Relaxed structures: SnW2MoS8

In SnW2MoS8, one W atom in 4 (site 1 of 2) was replaced by In, Sb or Ta. All runs used one cell of 24 atoms, in which the atoms and the lattice relaxed.

SnW2MoS8 (Pmm2), relaxed in r2SCAN+D3(BJ):
{"group": "Pmm2", "cell": {"a": 3.249, "b": 12.216, "c": 5.822}, "sites": [["Mo", "1c", 0.5, 0, 0.8322], ["S", "2g", 0, 0.124, 0.6646], ["S", "2g", 0, 0.3708, 0.3564], ["S", "2h", 0.5, 0.1238, 0.1675], ["S", "2h", 0.5, 0.3718, 0.8115], ["Sn", "1d", 0.5, 0.5, 0.1637], ["W", "1a", 0, 0, 0.336], ["W", "1b", 0, 0.5, 0.6683]]}

SnW2MoS8 (Pmm2), relaxed in rVV10:
{"group": "Pmm2", "cell": {"a": 3.302, "b": 12.226, "c": 5.946}, "sites": [["Mo", "1c", 0.5, 0, 0.8317], ["S", "2g", 0, 0.1253, 0.6639], ["S", "2g", 0, 0.3686, 0.3621], ["S", "2h", 0.5, 0.1253, 0.167], ["S", "2h", 0.5, 0.3699, 0.8088], ["Sn", "1d", 0.5, 0.5, 0.1623], ["W", "1a", 0, 0, 0.3357], ["W", "1b", 0, 0.5, 0.6669]]}

SnW2MoS8 (Pmm2), relaxed in r2SCAN+D3(BJ)-ATM:
{"group": "Pmm2", "cell": {"a": 3.253, "b": 12.332, "c": 5.83}, "sites": [["Mo", "1a", 0, 0, 0.8323], ["S", "2g", 0, 0.1226, 0.1677], ["S", "2g", 0, 0.373, 0.8112], ["S", "2h", 0.5, 0.1228, 0.6646], ["S", "2h", 0.5, 0.372, 0.3565], ["Sn", "1b", 0, 0.5, 0.1636], ["W", "1c", 0.5, 0, 0.3361], ["W", "1d", 0.5, 0.5, 0.6681]]}

SnW2MoS8 (Pmm2), relaxed in HSE06+D3(BJ):
{"group": "Pmm2", "cell": {"a": 3.198, "b": 11.787, "c": 5.725}, "sites": [["Mo", "1c", 0.5, 0, 0.8328], ["S", "2g", 0, 0.128, 0.6656], ["S", "2g", 0, 0.3663, 0.3547], ["S", "2h", 0.5, 0.1283, 0.1667], ["S", "2h", 0.5, 0.3671, 0.8118], ["Sn", "1d", 0.5, 0.5, 0.1645], ["W", "1a", 0, 0, 0.3359], ["W", "1b", 0, 0.5, 0.6695]]}

In substituting for W (site 1 of 2) in SnW2MoS8 (Pmm2), 1 in 4, relaxed in r2SCAN+D3(BJ):
{"group": "Amm2", "cell": {"a": 12.038, "b": 6.652, "c": 11.996}, "sites": [["In", "2a", 0, 0, 0.3285], ["Mo", "4d", 0, 0.2438, 0.081], ["S", "4c", 0.121, 0, 0.6703], ["S", "4c", 0.1282, 0, 0.1534], ["S", "4c", 0.3701, 0, 0.3192], ["S", "4c", 0.3701, 0, 0.8191], ["S", "8f", 0.128, 0.2354, 0.9224], ["S", "8f", 0.3723, 0.25, 0.5965], ["Sn", "4e", 0.5, 0.2498, 0.9178], ["W", "2a", 0, 0, 0.8398], ["W", "2b", 0.5, 0, 0.1672], ["W", "2b", 0.5, 0, 0.6673]]}

In substituting for W (site 1 of 2) in SnW2MoS8 (Pmm2), 1 in 4, relaxed in rVV10:
{"group": "Amm2", "cell": {"a": 12.028, "b": 6.769, "c": 12.283}, "sites": [["In", "2a", 0, 0, 0.3272], ["Mo", "4d", 0, 0.2438, 0.0805], ["S", "4c", 0.1223, 0, 0.6704], ["S", "4c", 0.1299, 0, 0.1519], ["S", "4c", 0.3673, 0, 0.3165], ["S", "4c", 0.3674, 0, 0.8163], ["S", "8f", 0.1297, 0.2346, 0.9227], ["S", "8f", 0.3705, 0.25, 0.599], ["Sn", "4e", 0.5, 0.2496, 0.9187], ["W", "2a", 0, 0, 0.8398], ["W", "2b", 0.5, 0, 0.1689], ["W", "2b", 0.5, 0, 0.669]]}

In substituting for W (site 1 of 2) in SnW2MoS8 (Pmm2), 1 in 4, relaxed in r2SCAN+D3(BJ)-ATM:
{"group": "Amm2", "cell": {"a": 12.138, "b": 6.659, "c": 12.013}, "sites": [["In", "2a", 0, 0, 0.3284], ["Mo", "4d", 0, 0.2437, 0.0809], ["S", "4c", 0.12, 0, 0.6703], ["S", "4c", 0.1272, 0, 0.1533], ["S", "4c", 0.3711, 0, 0.3192], ["S", "4c", 0.3712, 0, 0.8191], ["S", "8f", 0.1269, 0.2353, 0.9223], ["S", "8f", 0.3734, 0.25, 0.5967], ["Sn", "4e", 0.5, 0.2498, 0.9179], ["W", "2a", 0, 0, 0.8398], ["W", "2b", 0.5, 0, 0.1673], ["W", "2b", 0.5, 0, 0.6674]]}

In substituting for W (site 1 of 2) in SnW2MoS8 (Pmm2), 1 in 4, relaxed in HSE06+D3(BJ):
{"group": "Amm2", "cell": {"a": 11.651, "b": 6.532, "c": 11.825}, "sites": [["In", "2a", 0, 0, 0.328], ["Mo", "4d", 0, 0.2442, 0.0815], ["S", "4c", 0.1245, 0, 0.6703], ["S", "4c", 0.1321, 0, 0.1528], ["S", "4c", 0.3663, 0, 0.3198], ["S", "4c", 0.3664, 0, 0.82], ["S", "8f", 0.1321, 0.2363, 0.9231], ["S", "8f", 0.3679, 0.2498, 0.5955], ["Sn", "4e", 0.5, 0.25, 0.9175], ["W", "2a", 0, 0, 0.8407], ["W", "2b", 0.5, 0, 0.1662], ["W", "2b", 0.5, 0, 0.6665]]}

Sb substituting for W (site 1 of 2) in SnW2MoS8 (Pmm2), 1 in 4, relaxed in r2SCAN+D3(BJ):
{"group": "Amm2", "cell": {"a": 12.05, "b": 6.677, "c": 11.99}, "sites": [["Mo", "4d", 0, 0.2455, 0.0804], ["S", "4c", 0.1208, 0, 0.6698], ["S", "4c", 0.1265, 0, 0.1542], ["S", "4c", 0.3705, 0, 0.3194], ["S", "4c", 0.3706, 0, 0.8194], ["S", "8f", 0.127, 0.234, 0.9218], ["S", "8f", 0.3726, 0.25, 0.5967], ["Sb", "2a", 0, 0, 0.3303], ["Sn", "4e", 0.5, 0.2498, 0.9183], ["W", "2a", 0, 0, 0.8381], ["W", "2b", 0.5, 0, 0.1672], ["W", "2b", 0.5, 0, 0.6673]]}

Sb substituting for W (site 1 of 2) in SnW2MoS8 (Pmm2), 1 in 4, relaxed in rVV10:
{"group": "Amm2", "cell": {"a": 12.042, "b": 6.805, "c": 12.288}, "sites": [["Mo", "4d", 0, 0.2448, 0.0799], ["S", "4c", 0.122, 0, 0.6704], ["S", "4c", 0.1285, 0, 0.1516], ["S", "4c", 0.3677, 0, 0.3163], ["S", "4c", 0.3679, 0, 0.816], ["S", "8f", 0.1293, 0.2318, 0.9229], ["S", "8f", 0.3709, 0.25, 0.599], ["Sb", "2a", 0, 0, 0.3296], ["Sn", "4e", 0.5, 0.2496, 0.9189], ["W", "2a", 0, 0, 0.8391], ["W", "2b", 0.5, 0, 0.1687], ["W", "2b", 0.5, 0, 0.6688]]}

Sb substituting for W (site 1 of 2) in SnW2MoS8 (Pmm2), 1 in 4, relaxed in r2SCAN+D3(BJ)-ATM:
{"group": "Amm2", "cell": {"a": 12.15, "b": 6.686, "c": 12.006}, "sites": [["Mo", "4d", 0, 0.2454, 0.0801], ["S", "4c", 0.1198, 0, 0.6695], ["S", "4c", 0.1255, 0, 0.1539], ["S", "4c", 0.3716, 0, 0.3196], ["S", "4c", 0.3716, 0, 0.8195], ["S", "8f", 0.126, 0.2339, 0.9216], ["S", "8f", 0.3737, 0.25, 0.097], ["Sb", "2a", 0, 0, 0.3301], ["Sn", "4e", 0.5, 0.2498, 0.9185], ["W", "2a", 0, 0, 0.8379], ["W", "2b", 0.5, 0, 0.1675], ["W", "2b", 0.5, 0, 0.6676]]}

Sb substituting for W (site 1 of 2) in SnW2MoS8 (Pmm2), 1 in 4, relaxed in HSE06+D3(BJ):
{"group": "Amm2", "cell": {"a": 11.647, "b": 6.565, "c": 11.798}, "sites": [["Mo", "4d", 0, 0.2468, 0.0807], ["S", "4c", 0.1247, 0, 0.6695], ["S", "4c", 0.1299, 0, 0.1552], ["S", "4c", 0.3665, 0, 0.3203], ["S", "4c", 0.3668, 0, 0.8204], ["S", "8f", 0.1308, 0.2356, 0.9222], ["S", "8f", 0.3681, 0.2499, 0.5956], ["Sb", "2a", 0, 0, 0.3297], ["Sn", "4e", 0.5, 0.25, 0.918], ["W", "2a", 0, 0, 0.8387], ["W", "2b", 0.5, 0, 0.166], ["W", "2b", 0.5, 0, 0.6663]]}

Ta substituting for W (site 1 of 2) in SnW2MoS8 (Pmm2), 1 in 4, relaxed in r2SCAN+D3(BJ):
{"group": "Amm2", "cell": {"a": 12.108, "b": 6.563, "c": 11.719}, "sites": [["Mo", "4d", 0, 0.2493, 0.0837], ["S", "4c", 0.1229, 0, 0.6686], ["S", "4c", 0.1246, 0, 0.1651], ["S", "4c", 0.3699, 0, 0.3206], ["S", "4c", 0.3699, 0, 0.8205], ["S", "8f", 0.1247, 0.2466, 0.9181], ["S", "8f", 0.3715, 0.25, 0.0947], ["Sn", "4e", 0.5, 0.25, 0.4173], ["Ta", "2a", 0, 0, 0.3323], ["W", "2a", 0, 0, 0.8338], ["W", "2b", 0.5, 0, 0.1656], ["W", "2b", 0.5, 0, 0.6655]]}

Ta substituting for W (site 1 of 2) in SnW2MoS8 (Pmm2), 1 in 4, relaxed in rVV10:
{"group": "Amm2", "cell": {"a": 12.136, "b": 6.671, "c": 11.961}, "sites": [["Mo", "4d", 0, 0.2494, 0.0837], ["S", "4c", 0.124, 0, 0.6687], ["S", "4c", 0.1257, 0, 0.1652], ["S", "4c", 0.3678, 0, 0.318], ["S", "4c", 0.3678, 0, 0.8179], ["S", "8f", 0.126, 0.2468, 0.918], ["S", "8f", 0.3698, 0.25, 0.0964], ["Sn", "4e", 0.5, 0.25, 0.9181], ["Ta", "2a", 0, 0, 0.3321], ["W", "2a", 0, 0, 0.8338], ["W", "2b", 0.5, 0, 0.1667], ["W", "2b", 0.5, 0, 0.6666]]}

Ta substituting for W (site 1 of 2) in SnW2MoS8 (Pmm2), 1 in 4, relaxed in r2SCAN+D3(BJ)-ATM:
{"group": "Amm2", "cell": {"a": 12.212, "b": 6.57, "c": 11.737}, "sites": [["Mo", "4d", 0, 0.2493, 0.0837], ["S", "4c", 0.1218, 0, 0.6686], ["S", "4c", 0.1235, 0, 0.1652], ["S", "4c", 0.371, 0, 0.3205], ["S", "4c", 0.371, 0, 0.8204], ["S", "8f", 0.1236, 0.2466, 0.9181], ["S", "8f", 0.3726, 0.25, 0.0947], ["Sn", "4e", 0.5, 0.25, 0.4173], ["Ta", "2a", 0, 0, 0.3323], ["W", "2a", 0, 0, 0.8338], ["W", "2b", 0.5, 0, 0.1657], ["W", "2b", 0.5, 0, 0.6656]]}

Ta substituting for W (site 1 of 2) in SnW2MoS8 (Pmm2), 1 in 4, relaxed in HSE06+D3(BJ):
{"group": "Amm2", "cell": {"a": 11.687, "b": 6.459, "c": 11.529}, "sites": [["Mo", "4d", 0, 0.2494, 0.0834], ["S", "4c", 0.1268, 0, 0.668], ["S", "4c", 0.1287, 0, 0.1644], ["S", "4c", 0.3656, 0, 0.3216], ["S", "4c", 0.3656, 0, 0.8215], ["S", "8f", 0.1292, 0.2464, 0.9185], ["S", "8f", 0.3667, 0.25, 0.0945], ["Sn", "4e", 0.5, 0.25, 0.417], ["Ta", "2a", 0, 0, 0.3323], ["W", "2a", 0, 0, 0.8338], ["W", "2b", 0.5, 0, 0.1651], ["W", "2b", 0.5, 0, 0.665]]}
